Relaxed structures: NbPO5

In NbPO5, one Nb atom in 4 was replaced by V, Sn or Ta. All runs used one cell of 28 atoms, in which the atoms and the lattice relaxed.

V substituting for Nb in NbPO5 (P4/nmm), 1 in 4, relaxed in r2SCAN (VASP):
{"group": "I4mm", "cell": {"a": 8.982, "c": 8.258}, "sites": [["Nb", "2a", 0, 0, 0.1026], ["Nb", "4b", 0, 0.5, 0.3933], ["O", "2a", 0, 0, 0.4168], ["O", "2a", 0, 0, 0.8927], ["O", "4b", 0, 0.5, 0.1065], ["O", "8c", 0.1476, 0.1476, 0.6423], ["O", "8c", 0.1545, 0.1545, 0.1423], ["O", "16e", 0.1517, 0.3452, 0.856], ["P", "8c", 0.2464, 0.2464, 0.7475], ["V", "2a", 0, 0, 0.612]]}

V substituting for Nb in NbPO5 (P4/nmm), 1 in 4, relaxed in PBEsol (Quantum ESPRESSO):
{"group": "I4mm", "cell": {"a": 9.012, "c": 8.231}, "sites": [["Nb", "2a", 0, 0, 0.1034], ["Nb", "4b", 0, 0.5, 0.3922], ["O", "2a", 0, 0, 0.4169], ["O", "2a", 0, 0, 0.8924], ["O", "4b", 0, 0.5, 0.1069], ["O", "8c", 0.1471, 0.1471, 0.6412], ["O", "8c", 0.1539, 0.1539, 0.1414], ["O", "16e", 0.1513, 0.3457, 0.8571], ["P", "8c", 0.2464, 0.2464, 0.7474], ["V", "2a", 0, 0, 0.6123]]}

Sn substituting for Nb in NbPO5 (P4/nmm), 1 in 4, spin-polarized, relaxed in r2SCAN (VASP):
{"group": "I4mm", "cell": {"a": 9.13, "c": 8.129}, "sites": [["Nb", "2a", 0, 0, 0.1188], ["Nb", "4b", 0, 0.5, 0.3884], ["O", "2a", 0, 0, 0.3852], ["O", "2a", 0, 0, 0.8952], ["O", "4b", 0, 0.5, 0.1056], ["O", "8c", 0.1518, 0.1518, 0.1456], ["O", "8c", 0.1565, 0.1565, 0.6351], ["O", "16e", 0.1519, 0.3462, 0.8566], ["P", "8c", 0.249, 0.249, 0.7494], ["Sn", "2a", 0, 0, 0.6393]]}

Sn substituting for Nb in NbPO5 (P4/nmm), 1 in 4, spin-polarized, relaxed in PBEsol (Quantum ESPRESSO):
{"group": "I4mm", "cell": {"a": 9.193, "c": 8.01}, "sites": [["Nb", "2a", 0, 0, 0.1282], ["Nb", "4b", 0, 0.5, 0.3856], ["O", "2a", 0, 0, 0.3825], ["O", "2a", 0, 0, 0.8975], ["O", "4b", 0, 0.5, 0.1077], ["O", "8c", 0.1521, 0.1521, 0.1435], ["O", "8c", 0.1564, 0.1564, 0.6321], ["O", "16e", 0.151, 0.3465, 0.8583], ["P", "8c", 0.2488, 0.2488, 0.7493], ["Sn", "2a", 0, 0, 0.6385]]}

Ta substituting for Nb in NbPO5 (P4/nmm), 1 in 4, relaxed in r2SCAN (VASP):
{"group": "I4mm", "cell": {"a": 9.098, "c": 8.133}, "sites": [["Nb", "2a", 0, 0, 0.112], ["Nb", "4b", 0, 0.5, 0.3898], ["O", "2a", 0, 0, 0.3911], ["O", "2a", 0, 0, 0.8933], ["O", "4b", 0, 0.5, 0.107], ["O", "8c", 0.1527, 0.1527, 0.643], ["O", "8c", 0.1533, 0.1533, 0.1417], ["O", "16e", 0.1529, 0.347, 0.3575], ["P", "8c", 0.2499, 0.2499, 0.25], ["Ta", "2a", 0, 0, 0.6119]]}

Ta substituting for Nb in NbPO5 (P4/nmm), 1 in 4, relaxed in PBEsol (Quantum ESPRESSO):
{"group": "I4mm", "cell": {"a": 9.134, "c": 8.082}, "sites": [["Nb", "2a", 0, 0, 0.1136], ["Nb", "4b", 0, 0.5, 0.3884], ["O", "2a", 0, 0, 0.3899], ["O", "2a", 0, 0, 0.8922], ["O", "4b", 0, 0.5, 0.1079], ["O", "8c", 0.1523, 0.1523, 0.6417], ["O", "8c", 0.1528, 0.1528, 0.1403], ["O", "16e", 0.1523, 0.3475, 0.3587], ["P", "8c", 0.2499, 0.2499, 0.25], ["Ta", "2a", 0, 0, 0.6136]]}
